Relaxed structures: HfZrO4

In HfZrO4, every O atom was replaced by S or Se. Each began in the structure of HfZrO4, and the atoms and the lattice relaxed within its symmetry.

HfZrS4 (R-3m), unstable to distortion according to a learned potential, relaxed in PBE (VASP):
{"group": "R-3m", "cell": {"a": 4.714, "c": 18.133}, "sites": [["Hf", "3a", 0, 0, 0], ["S", "6c", 0, 0, 0.1399], ["S", "6c", 0, 0, 0.3579], ["Zr", "3b", 0, 0, 0.5]]}

HfZrSe4 (R-3m), relaxed in PBE (VASP):
{"group": "R-3m", "cell": {"a": 5.011, "c": 18.458}, "sites": [["Hf", "3a", 0, 0, 0], ["Se", "6c", 0, 0, 0.1443], ["Se", "6c", 0, 0, 0.3533], ["Zr", "3b", 0, 0, 0.5]]}
